Relaxed structures: V2Pt3S4Se6

Biaxial strain was applied to V2Pt3S4Se6 in the (0001) plane. Positive strain is tensile. The atoms and the rest of the lattice relaxed, so that the only stress is the imposed one.

V2Pt3S4Se6 (P3m1), -1.5% biaxial strain in the (0001) plane, spin-polarized, relaxed in r2SCAN+D3(BJ) (VASP):
{"group": "P3m1", "cell": {"a": 3.529, "c": 27.758}, "sites": [["Pt", "1a", 0, 0, 0.0023], ["Pt", "1a", 0, 0, 0.592], ["Pt", "1a", 0, 0, 0.8046], ["S", "1b", "1/3", "2/3", 0.2523], ["S", "1b", "1/3", "2/3", 0.4456], ["S", "1b", "1/3", "2/3", 0.8497], ["S", "1c", "2/3", "1/3", 0.3516], ["Se", "1b", "1/3", "2/3", 0.0529], ["Se", "1b", "1/3", "2/3", 0.6432], ["Se", "1c", "2/3", "1/3", 0.1527], ["Se", "1c", "2/3", "1/3", 0.5415], ["Se", "1c", "2/3", "1/3", 0.7542], ["Se", "1c", "2/3", "1/3", 0.9513], ["V", "1a", 0, 0, 0.2076], ["V", "1a", 0, 0, 0.3983]]}

V2Pt3S4Se6 (P3m1), -1.5% biaxial strain in the (0001) plane, spin-polarized, relaxed in rev-vdW-DF2 (VASP):
{"group": "P3m1", "cell": {"a": 3.55, "c": 27.232}, "sites": [["Pt", "1a", 0, 0, 0.0001], ["Pt", "1a", 0, 0, 0.5933], ["Pt", "1a", 0, 0, 0.8065], ["S", "1b", "1/3", "2/3", 0.2518], ["S", "1b", "1/3", "2/3", 0.4469], ["S", "1b", "1/3", "2/3", 0.8527], ["S", "1c", "2/3", "1/3", 0.3512], ["Se", "1b", "1/3", "2/3", 0.0525], ["Se", "1b", "1/3", "2/3", 0.6461], ["Se", "1c", "2/3", "1/3", 0.1504], ["Se", "1c", "2/3", "1/3", 0.5412], ["Se", "1c", "2/3", "1/3", 0.7544], ["Se", "1c", "2/3", "1/3", 0.9478], ["V", "1a", 0, 0, 0.2065], ["V", "1a", 0, 0, 0.3986]]}

V2Pt3S4Se6 (P3m1), -0.75% biaxial strain in the (0001) plane, spin-polarized, relaxed in r2SCAN+D3(BJ) (VASP):
{"group": "P3m1", "cell": {"a": 3.556, "c": 27.387}, "sites": [["Pt", "1a", 0, 0, 0.0011], ["Pt", "1a", 0, 0, 0.5931], ["Pt", "1a", 0, 0, 0.8048], ["S", "1b", "1/3", "2/3", 0.2515], ["S", "1b", "1/3", "2/3", 0.4466], ["S", "1b", "1/3", "2/3", 0.85], ["S", "1c", "2/3", "1/3", 0.3523], ["Se", "1b", "1/3", "2/3", 0.0518], ["Se", "1b", "1/3", "2/3", 0.6443], ["Se", "1c", "2/3", "1/3", 0.1514], ["Se", "1c", "2/3", "1/3", 0.5425], ["Se", "1c", "2/3", "1/3", 0.7543], ["Se", "1c", "2/3", "1/3", 0.9501], ["V", "1a", 0, 0, 0.2069], ["V", "1a", 0, 0, 0.3991]]}

V2Pt3S4Se6 (P3m1), -0.75% biaxial strain in the (0001) plane, spin-polarized, relaxed in rev-vdW-DF2 (VASP):
{"group": "P3m1", "cell": {"a": 3.577, "c": 26.823}, "sites": [["Pt", "1a", 0, 0, 0.5951], ["Pt", "1a", 0, 0, 0.8063], ["Pt", "1a", 0, 0, 0.9986], ["S", "1b", "1/3", "2/3", 0.2508], ["S", "1b", "1/3", "2/3", 0.4482], ["S", "1b", "1/3", "2/3", 0.8528], ["S", "1c", "2/3", "1/3", 0.352], ["Se", "1b", "1/3", "2/3", 0.0512], ["Se", "1b", "1/3", "2/3", 0.648], ["Se", "1c", "2/3", "1/3", 0.1489], ["Se", "1c", "2/3", "1/3", 0.5428], ["Se", "1c", "2/3", "1/3", 0.7541], ["Se", "1c", "2/3", "1/3", 0.9462], ["V", "1a", 0, 0, 0.2055], ["V", "1a", 0, 0, 0.3995]]}

V2Pt3S4Se6 (P3m1), +0.75% biaxial strain in the (0001) plane, spin-polarized, relaxed in r2SCAN+D3(BJ) (VASP):
{"group": "P3m1", "cell": {"a": 3.61, "c": 26.632}, "sites": [["Pt", "1a", 0, 0, 0.5953], ["Pt", "1a", 0, 0, 0.8049], ["Pt", "1a", 0, 0, 0.9987], ["S", "1b", "1/3", "2/3", 0.2497], ["S", "1b", "1/3", "2/3", 0.449], ["S", "1b", "1/3", "2/3", 0.8504], ["S", "1c", "2/3", "1/3", 0.3542], ["Se", "1b", "1/3", "2/3", 0.0497], ["Se", "1b", "1/3", "2/3", 0.6466], ["Se", "1c", "2/3", "1/3", 0.1489], ["Se", "1c", "2/3", "1/3", 0.5443], ["Se", "1c", "2/3", "1/3", 0.7543], ["Se", "1c", "2/3", "1/3", 0.9476], ["V", "1a", 0, 0, 0.2056], ["V", "1a", 0, 0, 0.4007]]}

V2Pt3S4Se6 (P3m1), +0.75% biaxial strain in the (0001) plane, spin-polarized, relaxed in rev-vdW-DF2 (VASP):
{"group": "P3m1", "cell": {"a": 3.631, "c": 26.093}, "sites": [["Pt", "1a", 0, 0, 0.5982], ["Pt", "1a", 0, 0, 0.805], ["Pt", "1a", 0, 0, 0.9964], ["S", "1b", "1/3", "2/3", 0.2492], ["S", "1b", "1/3", "2/3", 0.4509], ["S", "1b", "1/3", "2/3", 0.8517], ["S", "1c", "2/3", "1/3", 0.354], ["Se", "1b", "1/3", "2/3", 0.0493], ["Se", "1b", "1/3", "2/3", 0.651], ["Se", "1c", "2/3", "1/3", 0.1466], ["Se", "1c", "2/3", "1/3", 0.5454], ["Se", "1c", "2/3", "1/3", 0.7527], ["Se", "1c", "2/3", "1/3", 0.9439], ["V", "1a", 0, 0, 0.2044], ["V", "1a", 0, 0, 0.4013]]}

V2Pt3S4Se6 (P3m1), +1.5% biaxial strain in the (0001) plane, spin-polarized, relaxed in r2SCAN+D3(BJ) (VASP):
{"group": "P3m1", "cell": {"a": 3.637, "c": 26.26}, "sites": [["Pt", "1a", 0, 0, 0.5965], ["Pt", "1a", 0, 0, 0.8046], ["Pt", "1a", 0, 0, 0.9981], ["S", "1b", "1/3", "2/3", 0.2486], ["S", "1b", "1/3", "2/3", 0.4499], ["S", "1b", "1/3", "2/3", 0.8502], ["S", "1c", "2/3", "1/3", 0.355], ["Se", "1b", "1/3", "2/3", 0.0493], ["Se", "1b", "1/3", "2/3", 0.6479], ["Se", "1c", "2/3", "1/3", 0.1476], ["Se", "1c", "2/3", "1/3", 0.5454], ["Se", "1c", "2/3", "1/3", 0.7539], ["Se", "1c", "2/3", "1/3", 0.947], ["V", "1a", 0, 0, 0.2049], ["V", "1a", 0, 0, 0.4011]]}

V2Pt3S4Se6 (P3m1), +1.5% biaxial strain in the (0001) plane, spin-polarized, relaxed in rev-vdW-DF2 (VASP):
{"group": "P3m1", "cell": {"a": 3.658, "c": 25.768}, "sites": [["Pt", "1a", 0, 0, 0.5993], ["Pt", "1a", 0, 0, 0.8041], ["Pt", "1a", 0, 0, 0.9958], ["S", "1b", "1/3", "2/3", 0.2484], ["S", "1b", "1/3", "2/3", 0.4521], ["S", "1b", "1/3", "2/3", 0.851], ["S", "1c", "2/3", "1/3", 0.3552], ["Se", "1b", "1/3", "2/3", 0.0487], ["Se", "1b", "1/3", "2/3", 0.6521], ["Se", "1c", "2/3", "1/3", 0.1458], ["Se", "1c", "2/3", "1/3", 0.5464], ["Se", "1c", "2/3", "1/3", 0.7519], ["Se", "1c", "2/3", "1/3", 0.9432], ["V", "1a", 0, 0, 0.2041], ["V", "1a", 0, 0, 0.402]]}

V2Pt3S4Se6 (P3m1), +1.5% biaxial strain in the (0001) plane, other dimensions held, spin-polarized, relaxed in r2SCAN+D3(BJ) (VASP):
{"group": "P3m1", "cell": {"a": 3.637, "c": 27.009}, "sites": [["Pt", "1a", 0, 0, 0.0003], ["Pt", "1a", 0, 0, 0.5941], ["Pt", "1a", 0, 0, 0.8048], ["S", "1b", "1/3", "2/3", 0.2485], ["S", "1b", "1/3", "2/3", 0.4477], ["S", "1b", "1/3", "2/3", 0.8493], ["S", "1c", "2/3", "1/3", 0.355], ["Se", "1b", "1/3", "2/3", 0.0501], ["Se", "1b", "1/3", "2/3", 0.6443], ["Se", "1c", "2/3", "1/3", 0.1497], ["Se", "1c", "2/3", "1/3", 0.5443], ["Se", "1c", "2/3", "1/3", 0.7554], ["Se", "1c", "2/3", "1/3", 0.9503], ["V", "1a", 0, 0, 0.2056], ["V", "1a", 0, 0, 0.4004]]}

V2Pt3S4Se6 (P3m1), +1.5% biaxial strain in the (0001) plane, other dimensions held, spin-polarized, relaxed in rev-vdW-DF2 (VASP):
{"group": "P3m1", "cell": {"a": 3.658, "c": 26.45}, "sites": [["Pt", "1a", 0, 0, 0.5971], ["Pt", "1a", 0, 0, 0.8056], ["Pt", "1a", 0, 0, 0.9974], ["S", "1b", "1/3", "2/3", 0.2474], ["S", "1b", "1/3", "2/3", 0.4501], ["S", "1b", "1/3", "2/3", 0.8513], ["S", "1c", "2/3", "1/3", 0.3553], ["Se", "1b", "1/3", "2/3", 0.049], ["Se", "1b", "1/3", "2/3", 0.6488], ["Se", "1c", "2/3", "1/3", 0.1469], ["Se", "1c", "2/3", "1/3", 0.5455], ["Se", "1c", "2/3", "1/3", 0.7545], ["Se", "1c", "2/3", "1/3", 0.9459], ["V", "1a", 0, 0, 0.2039], ["V", "1a", 0, 0, 0.4014]]}
